Relaxed structures: TaW3

In TaW3, one W atom in 24 (next to 8 W) was replaced by Ti, Nb or Mo. All runs used one cell of 32 atoms, in which the atoms and the lattice relaxed.

TaW3 (P4/mmm), relaxed in r2SCAN:
{"group": "P4/mmm", "cell": {"a": 4.518, "c": 3.195}, "sites": [["Ta", "1a", 0, 0, 0], ["W", "1c", 0.5, 0.5, 0], ["W", "2e", 0, 0.5, 0.5]]}

TaW3 (P4/mmm), relaxed in PBEsol:
{"group": "P4/mmm", "cell": {"a": 4.495, "c": 3.179}, "sites": [["Ta", "1a", 0, 0, 0], ["W", "1c", 0.5, 0.5, 0], ["W", "2e", 0, 0.5, 0.5]]}

Ti substituting for W (next to 8 W) in TaW3 (P4/mmm), 1 in 24, relaxed in r2SCAN:
{"group": "I4/mmm", "cell": {"a": 9.035, "c": 12.781}, "sites": [["Ta", "8f", 0.25, 0.25, 0.25], ["Ta", "8h", 0.2489, 0.2489, 0], ["Ti", "2a", 0, 0, 0], ["W", "2b", 0, 0, 0.5], ["W", "4c", 0, 0.5, 0], ["W", "4d", 0, 0.5, 0.25], ["W", "4e", 0, 0, 0.249], ["W", "16n", 0, 0.2493, 0.3755], ["W", "16n", 0, 0.2515, 0.126]]}

Ti substituting for W (next to 8 W) in TaW3 (P4/mmm), 1 in 24, relaxed in PBEsol:
{"group": "I4/mmm", "cell": {"a": 8.991, "c": 12.715}, "sites": [["Ta", "8f", 0.25, 0.25, 0.25], ["Ta", "8h", 0.2489, 0.2489, 0], ["Ti", "2a", 0, 0, 0], ["W", "2b", 0, 0, 0.5], ["W", "4c", 0, 0.5, 0], ["W", "4d", 0, 0.5, 0.25], ["W", "4e", 0, 0, 0.2491], ["W", "16n", 0, 0.2494, 0.3754], ["W", "16n", 0, 0.2511, 0.1258]]}

Nb substituting for W (next to 8 W) in TaW3 (P4/mmm), 1 in 24, relaxed in r2SCAN:
{"group": "I4/mmm", "cell": {"a": 9.047, "c": 12.798}, "sites": [["Nb", "2a", 0, 0, 0], ["Ta", "8f", 0.25, 0.25, 0.25], ["Ta", "8h", 0.2498, 0.2498, 0.5], ["W", "2b", 0, 0, 0.5], ["W", "4c", 0, 0.5, 0], ["W", "4d", 0, 0.5, 0.25], ["W", "4e", 0, 0, 0.2504], ["W", "16n", 0, 0.2496, 0.3752], ["W", "16n", 0, 0.2516, 0.1259]]}

Nb substituting for W (next to 8 W) in TaW3 (P4/mmm), 1 in 24, relaxed in PBEsol:
{"group": "I4/mmm", "cell": {"a": 9.002, "c": 12.73}, "sites": [["Nb", "2b", 0, 0, 0.5], ["Ta", "8f", 0.25, 0.25, 0.25], ["Ta", "8h", 0.2498, 0.2498, 0], ["W", "2a", 0, 0, 0], ["W", "4c", 0, 0.5, 0], ["W", "4d", 0, 0.5, 0.25], ["W", "4e", 0, 0, 0.2497], ["W", "16n", 0, 0.2496, 0.1248], ["W", "16n", 0, 0.2514, 0.3743]]}

Mo substituting for W (next to 8 W) in TaW3 (P4/mmm), 1 in 24, relaxed in r2SCAN:
{"group": "I4/mmm", "cell": {"a": 9.035, "c": 12.782}, "sites": [["Mo", "2a", 0, 0, 0], ["Ta", "8f", 0.25, 0.25, 0.25], ["Ta", "8h", 0.2498, 0.2498, 0.5], ["W", "2b", 0, 0, 0.5], ["W", "4c", 0, 0.5, 0], ["W", "4d", 0, 0.5, 0.25], ["W", "4e", 0, 0, 0.2501], ["W", "16n", 0, 0.2498, 0.1249], ["W", "16n", 0, 0.2501, 0.375]]}

Mo substituting for W (next to 8 W) in TaW3 (P4/mmm), 1 in 24, relaxed in PBEsol:
{"group": "I4/mmm", "cell": {"a": 8.989, "c": 12.716}, "sites": [["Mo", "2a", 0, 0, 0], ["Ta", "8f", 0.25, 0.25, 0.25], ["Ta", "8h", 0.2499, 0.2499, 0.5], ["W", "2b", 0, 0, 0.5], ["W", "4c", 0, 0.5, 0], ["W", "4d", 0, 0.5, 0.25], ["W", "4e", 0, 0, 0.2501], ["W", "16n", 0, 0.2498, 0.1249], ["W", "16n", 0, 0.2501, 0.375]]}
